Relaxed structures: ZnSiO3

In ZnSiO3, one Zn atom in 8 was replaced by Ga, Cd or In. All runs used one cell of 40 atoms, in which the atoms and the lattice relaxed.

ZnSiO3 (R-3), relaxed in r2SCAN+D3(BJ)-ATM:
{"group": "R-3", "cell": {"a": 4.74, "c": 13.732}, "sites": [["O", "18f", 0.0091, 0.3815, 0.928], ["Si", "6c", 0, 0, 0.3398], ["Zn", "6c", 0, 0, 0.1323]]}

Ga substituting for Zn in ZnSiO3 (R-3), 1 in 8, spin-polarized, relaxed in r2SCAN:
{"group": "R3", "cell": {"a": 9.499, "c": 14.028}, "sites": [["Ga", "3a", 0, 0, 0.876], ["O", "9b", 0.0019, 0.3138, 0.0718], ["O", "9b", 0.005, 0.8131, 0.0727], ["O", "9b", 0.0151, 0.8519, 0.73], ["O", "9b", 0.0258, 0.1734, 0.5914], ["O", "9b", 0.0263, 0.6682, 0.5947], ["O", "9b", 0.1478, 0.4775, 0.5998], ["O", "9b", 0.1621, 0.0186, 0.2633], ["O", "9b", 0.1708, 0.1465, 0.4047], ["Si", "3a", 0, 0, 0.3395], ["Si", "3a", 0, 0, 0.657], ["Si", "9b", 0.0006, 0.5017, 0.3389], ["Si", "9b", 0.1669, 0.3351, 0.9967], ["Zn", "3a", 0, 0, 0.1326], ["Zn", "9b", 0.0005, 0.5025, 0.8702], ["Zn", "9b", 0.1664, 0.8318, 0.4642]]}

Ga substituting for Zn in ZnSiO3 (R-3), 1 in 8, spin-polarized, relaxed in PBEsol:
{"group": "R3", "cell": {"a": 9.529, "c": 13.971}, "sites": [["Ga", "3a", 0, 0, 0.872], ["O", "9b", 0.0028, 0.3137, 0.0723], ["O", "9b", 0.005, 0.8134, 0.0727], ["O", "9b", 0.0162, 0.8534, 0.7326], ["O", "9b", 0.0253, 0.1728, 0.5921], ["O", "9b", 0.0258, 0.6692, 0.5945], ["O", "9b", 0.1466, 0.4762, 0.5981], ["O", "9b", 0.1619, 0.019, 0.2626], ["O", "9b", 0.1709, 0.1465, 0.4052], ["Si", "3a", 0, 0, 0.3393], ["Si", "3a", 0, 0, 0.6574], ["Si", "9b", 0.0004, 0.5012, 0.3391], ["Si", "9b", 0.1671, 0.3349, 0.9963], ["Zn", "3a", 0, 0, 0.1317], ["Zn", "9b", 0.0001, 0.5006, 0.1305], ["Zn", "9b", 0.0008, 0.5019, 0.8705]]}

Ga substituting for Zn in ZnSiO3 (R-3), 1 in 8, spin-polarized, relaxed in r2SCAN+D3(BJ)-ATM:
{"group": "R3", "cell": {"a": 9.483, "c": 13.977}, "sites": [["Ga", "3a", 0, 0, 0.8755], ["O", "9b", 0.002, 0.3138, 0.072], ["O", "9b", 0.005, 0.8132, 0.0728], ["O", "9b", 0.015, 0.8518, 0.7302], ["O", "9b", 0.0257, 0.1734, 0.5913], ["O", "9b", 0.0263, 0.6683, 0.5945], ["O", "9b", 0.1476, 0.4774, 0.5995], ["O", "9b", 0.1621, 0.0186, 0.2631], ["O", "9b", 0.1708, 0.1466, 0.4049], ["Si", "3a", 0, 0, 0.3396], ["Si", "3a", 0, 0, 0.6569], ["Si", "9b", 0.0006, 0.5016, 0.339], ["Si", "9b", 0.167, 0.3351, 0.9966], ["Zn", "3a", 0, 0, 0.133], ["Zn", "9b", 0.0005, 0.5024, 0.8697], ["Zn", "9b", 0.1664, 0.8318, 0.4647]]}

Cd substituting for Zn in ZnSiO3 (R-3), 1 in 8, relaxed in r2SCAN:
{"group": "R3", "cell": {"a": 9.536, "c": 13.956}, "sites": [["Cd", "3a", 0, 0, 0.8642], ["O", "9b", 0.003, 0.3144, 0.0745], ["O", "9b", 0.0046, 0.814, 0.0711], ["O", "9b", 0.0161, 0.8534, 0.7333], ["O", "9b", 0.0238, 0.1703, 0.5931], ["O", "9b", 0.026, 0.6697, 0.5945], ["O", "9b", 0.1363, 0.4652, 0.5982], ["O", "9b", 0.1605, 0.0183, 0.2633], ["O", "9b", 0.1712, 0.1458, 0.405], ["Si", "3a", 0, 0, 0.3393], ["Si", "3a", 0, 0, 0.6558], ["Si", "9b", 0.0008, 0.4999, 0.3395], ["Si", "9b", 0.1661, 0.335, 0.9956], ["Zn", "3a", 0, 0, 0.1312], ["Zn", "9b", 0.0018, 0.5014, 0.8702], ["Zn", "9b", 0.0042, 0.5033, 0.1315]]}

Cd substituting for Zn in ZnSiO3 (R-3), 1 in 8, relaxed in PBEsol:
{"group": "R3", "cell": {"a": 9.557, "c": 13.94}, "sites": [["Cd", "3a", 0, 0, 0.8649], ["O", "9b", 0.0033, 0.3144, 0.0747], ["O", "9b", 0.0047, 0.8141, 0.0715], ["O", "9b", 0.0159, 0.8535, 0.7337], ["O", "9b", 0.0239, 0.1706, 0.5929], ["O", "9b", 0.026, 0.67, 0.5943], ["O", "9b", 0.1364, 0.4652, 0.5975], ["O", "9b", 0.1604, 0.0182, 0.263], ["O", "9b", 0.1713, 0.1459, 0.4054], ["Si", "3a", 0, 0, 0.3393], ["Si", "3a", 0, 0, 0.6561], ["Si", "9b", 0.0009, 0.4999, 0.3393], ["Si", "9b", 0.1662, 0.335, 0.9957], ["Zn", "3a", 0, 0, 0.1306], ["Zn", "9b", 0.0017, 0.5014, 0.8708], ["Zn", "9b", 0.0041, 0.503, 0.1309]]}

Cd substituting for Zn in ZnSiO3 (R-3), 1 in 8, relaxed in r2SCAN+D3(BJ)-ATM:
{"group": "R3", "cell": {"a": 9.52, "c": 13.91}, "sites": [["Cd", "3a", 0, 0, 0.8643], ["O", "9b", 0.003, 0.3144, 0.0747], ["O", "9b", 0.0046, 0.8142, 0.0712], ["O", "9b", 0.016, 0.8533, 0.7334], ["O", "9b", 0.0238, 0.1703, 0.593], ["O", "9b", 0.026, 0.6697, 0.5943], ["O", "9b", 0.1361, 0.4651, 0.5979], ["O", "9b", 0.1605, 0.0182, 0.2632], ["O", "9b", 0.1712, 0.1458, 0.4052], ["Si", "3a", 0, 0, 0.3394], ["Si", "3a", 0, 0, 0.6557], ["Si", "9b", 0.0008, 0.4999, 0.3395], ["Si", "9b", 0.1662, 0.3351, 0.9955], ["Zn", "3a", 0, 0, 0.1317], ["Zn", "9b", 0.0017, 0.5013, 0.8698], ["Zn", "9b", 0.0041, 0.5032, 0.1319]]}

In substituting for Zn in ZnSiO3 (R-3), 1 in 8, spin-polarized, relaxed in r2SCAN:
{"group": "R3", "cell": {"a": 9.545, "c": 14.16}, "sites": [["In", "3a", 0, 0, 0.8629], ["O", "9b", 0.0016, 0.3138, 0.0734], ["O", "9b", 0.0046, 0.8126, 0.0723], ["O", "9b", 0.0149, 0.853, 0.7302], ["O", "9b", 0.025, 0.1718, 0.5918], ["O", "9b", 0.0266, 0.6687, 0.5961], ["O", "9b", 0.1396, 0.4699, 0.6011], ["O", "9b", 0.1614, 0.0187, 0.2644], ["O", "9b", 0.1704, 0.1445, 0.4044], ["Si", "3a", 0, 0, 0.3384], ["Si", "3a", 0, 0, 0.6529], ["Si", "9b", 0.0003, 0.5004, 0.3391], ["Si", "9b", 0.1666, 0.3356, 0.9977], ["Zn", "3a", 0, 0, 0.1298], ["Zn", "9b", 0.003, 0.5035, 0.8721], ["Zn", "9b", 0.0063, 0.5041, 0.1293]]}

In substituting for Zn in ZnSiO3 (R-3), 1 in 8, spin-polarized, relaxed in PBEsol:
{"group": "R3", "cell": {"a": 9.57, "c": 14.133}, "sites": [["In", "3a", 0, 0, 0.8627], ["O", "9b", 0.002, 0.3136, 0.0734], ["O", "9b", 0.0047, 0.8128, 0.0726], ["O", "9b", 0.015, 0.8535, 0.7315], ["O", "9b", 0.025, 0.172, 0.592], ["O", "9b", 0.0266, 0.6692, 0.5959], ["O", "9b", 0.1397, 0.47, 0.5999], ["O", "9b", 0.1615, 0.0189, 0.2638], ["O", "9b", 0.1704, 0.1444, 0.4048], ["Si", "3a", 0, 0, 0.3381], ["Si", "3a", 0, 0, 0.6534], ["Si", "9b", 0.0002, 0.5004, 0.339], ["Si", "9b", 0.1668, 0.3355, 0.9976], ["Zn", "3a", 0, 0, 0.1293], ["Zn", "9b", 0.0031, 0.5035, 0.8727], ["Zn", "9b", 0.0071, 0.5041, 0.1287]]}

In substituting for Zn in ZnSiO3 (R-3), 1 in 8, spin-polarized, relaxed in r2SCAN+D3(BJ)-ATM:
{"group": "R3", "cell": {"a": 9.529, "c": 14.107}, "sites": [["In", "3a", 0, 0, 0.8629], ["O", "9b", 0.0016, 0.3138, 0.0737], ["O", "9b", 0.0047, 0.8128, 0.0724], ["O", "9b", 0.0147, 0.8528, 0.7303], ["O", "9b", 0.0249, 0.1718, 0.5916], ["O", "9b", 0.0266, 0.6687, 0.5959], ["O", "9b", 0.1393, 0.4695, 0.6008], ["O", "9b", 0.1613, 0.0185, 0.2642], ["O", "9b", 0.1705, 0.1446, 0.4047], ["Si", "3a", 0, 0, 0.3386], ["Si", "3a", 0, 0, 0.6528], ["Si", "9b", 0.0003, 0.5004, 0.3392], ["Si", "9b", 0.1667, 0.3357, 0.9975], ["Zn", "3a", 0, 0, 0.1306], ["Zn", "9b", 0.0029, 0.5034, 0.8715], ["Zn", "9b", 0.0062, 0.5041, 0.13]]}
